Orthorhombic ZnAsS from first principles

ZnAsS was derived from ZnBiS (Pnma; itself made from CuAsS by substitution) by replacing Bi by As.

How was it computed?
We optimised the atoms and lattice with plane-wave r2SCAN in VASP, keeping the symmetry. For comparison we relaxed it with PBEsol (VASP) and the machine-learned potential PET-OMat-S.

Computing times, on virtual CPUs of a shared Intel Xeon server
Method | k-points | One run
r2SCAN (VASP) | 2×7×5 | 4.5 min on 4 CPUs
PBEsol (VASP) | 2×7×5 | 2.5 min on 1 CPU
PET-OMat-S | n/a | under 1 s on 1 CPU
One run is the wall time to compute the 12-atom cell from scratch, at fixed geometry with those k-points, plus any analysis of its bands, orbitals and charges, which differs between methods.

The formation energy's elemental references include the S8 molecule. The density of states is a broadened average over interpolated bands, and can be 20% or more from the value at the Fermi level itself.

Where are the atoms?
Orthorhombic, Pnma (No. 62), with a = 12.350 Å, b = 3.682 Å, c = 5.970 Å
S 4c (0.1823, 1/4, 0.064)
Zn 4c (0.3116, 1/4, 0.338)
As 4c (0.4938, 1/4, 0.129)

What does the calculation predict?
Method | Formation energy (eV/atom) | Volume per atom (Å³) | Bulk modulus (GPa) | Density of states within 0.4 eV of E_F (states/eV per atom)
r2SCAN | −0.386 | 22.62 | n/a | 0.17
PBEsol | −0.271 | 21.89 | n/a | 0.22
PET-OMat-S | −0.299 | 22.70 | 42 | n/a

It has no band gap in r2SCAN, and the states at the Fermi level are mainly As p and S p.

What is known of its stability?
At 0 K, PET-OMat-S finds no imaginary vibration in a supercell of 48 atoms.